Relaxed structures: Sc2InGaN4

In Sc2InGaN4, one Ga atom in 4 was replaced by Ti, Cd or Pb. All runs used one cell of 32 atoms, in which the atoms and the lattice relaxed.

Sc2InGaN4 (P21/m), relaxed in PBEsol:
{"group": "P2_1/m", "cell": {"a": 5.45, "b": 3.153, "c": 10.46, "beta": 98.95}, "sites": [["Ga", "2e", 0.3707, 0.25, 0.8808], ["In", "2e", 0.3746, 0.75, 0.3717], ["N", "2e", 0.0032, 0.25, 0.7568], ["N", "2e", 0.2409, 0.25, 0.5041], ["N", "2e", 0.2564, 0.75, 0.9969], ["N", "2e", 0.4876, 0.75, 0.7636], ["Sc", "2e", 0.1266, 0.75, 0.6305], ["Sc", "2e", 0.1349, 0.25, 0.1215]]}

Ti substituting for Ga in Sc2InGaN4 (P21/m), 1 in 4, relaxed in PBEsol:
32
Lattice="-5.4441 3.1538 -0.0275 5.4441 3.1538 0.0275 1.7633 3.1538 -10.3098" pbc="T T T"
N 3.191 5.519 -10.3
N 0.374 7.135 -10.27
N 5.818 7.057 -10.243
Sc 2.267 3.951 -9.057
Ga -0.477 5.519 -9.091
Ti 5.013 5.519 -9.068
Sc 2.267 7.087 -9.057
N -1.331 7.102 -7.878
N 4.113 7.09 -7.851
N 1.286 5.519 -7.809
N 6.679 5.519 -7.812
Sc 0.405 3.947 -6.502
In -2.308 5.519 -6.505
In 3.131 5.519 -6.461
Sc 0.405 7.091 -6.502
N -0.432 2.365 -5.195
N -0.43 5.519 -5.194
N 2.185 3.936 -5.124
N 2.185 7.102 -5.124
Sc 1.331 2.365 -3.803
In -1.384 3.943 -3.842
In 4.06 3.941 -3.814
Sc 1.34 5.519 -3.807
N 0.468 0.79 -2.506
N -2.353 2.365 -2.452
N 0.468 3.94 -2.506
N 3.078 2.365 -2.416
Ga -3.206 3.941 -1.257
Sc -0.481 5.519 -1.273
Sc -0.497 2.365 -1.246
Ga 2.238 3.943 -1.229
N -3.985 2.365 -0.046

Cd substituting for Ga in Sc2InGaN4 (P21/m), 1 in 4, spin-polarized, relaxed in PBEsol:
32
Lattice="-5.4768 3.1776 -0.056 5.4768 3.1776 0.056 1.7203 3.1776 -10.3839" pbc="T T T"
Ga -0.519 5.561 -9.196
Sc 2.242 3.979 -9.121
Cd 4.96 5.561 -9.096
Sc 2.242 7.143 -9.121
N -1.398 4.079 -7.884
N -1.398 7.042 -7.884
N -4.125 5.561 -7.84
N 1.306 5.561 -7.85
Sc 0.393 3.975 -6.548
In -2.342 5.561 -6.501
In 3.128 5.561 -6.491
Sc 0.393 7.146 -6.548
N -0.452 2.383 -5.255
N -0.437 5.561 -5.218
N 2.177 3.976 -5.12
N 2.177 7.146 -5.12
In -1.407 3.968 -3.878
Sc 1.34 2.383 -3.835
In 4.07 3.976 -3.822
Sc 1.324 5.561 -3.832
N -5.036 3.964 -2.603
N 0.441 3.98 -2.547
N 3.069 5.561 -2.453
N 3.074 2.383 -2.425
Sc -0.509 2.383 -1.305
Ga -3.252 3.962 -1.294
Sc -0.541 5.561 -1.27
Ga 2.225 3.982 -1.238
N -4.079 2.383 -0.084
N 1.328 2.383 -0.074
N -1.371 0.873 -0.044
N -1.371 3.893 -0.044

Pb substituting for Ga in Sc2InGaN4 (P21/m), 1 in 4, relaxed in PBEsol:
32
Lattice="-5.5436 3.1852 -0.0481 5.5436 3.1852 0.0481 1.7567 3.1852 -10.408" pbc="T T T"
Ga -0.519 5.574 -9.206
Sc 2.264 3.985 -9.13
Pb 5.018 5.574 -9.132
Sc 2.264 7.163 -9.13
N -1.423 4.087 -7.879
N -4.178 5.574 -7.857
N 1.317 5.574 -7.856
N -1.423 7.062 -7.879
Sc 0.414 3.996 -6.533
In -2.372 5.574 -6.514
In 3.16 5.574 -6.488
Sc 0.414 7.152 -6.533
N -0.45 2.389 -5.251
N -0.427 5.574 -5.215
N 2.207 3.983 -5.132
N 2.207 7.165 -5.132
In -1.419 3.981 -3.89
Sc 1.352 5.574 -3.854
Sc 1.357 2.389 -3.844
In 4.125 3.982 -3.842
N -5.08 3.973 -2.605
N 0.463 3.99 -2.557
N 3.119 5.574 -2.466
N 3.119 2.389 -2.423
Ga -3.34 3.957 -1.351
Sc -0.529 2.389 -1.316
Ga 2.203 4.006 -1.303
Sc -0.504 5.574 -1.314
N -4.085 2.389 -0.084
N 1.336 2.389 -0.075
N -1.314 0.871 -0.032
N -1.314 3.906 -0.032
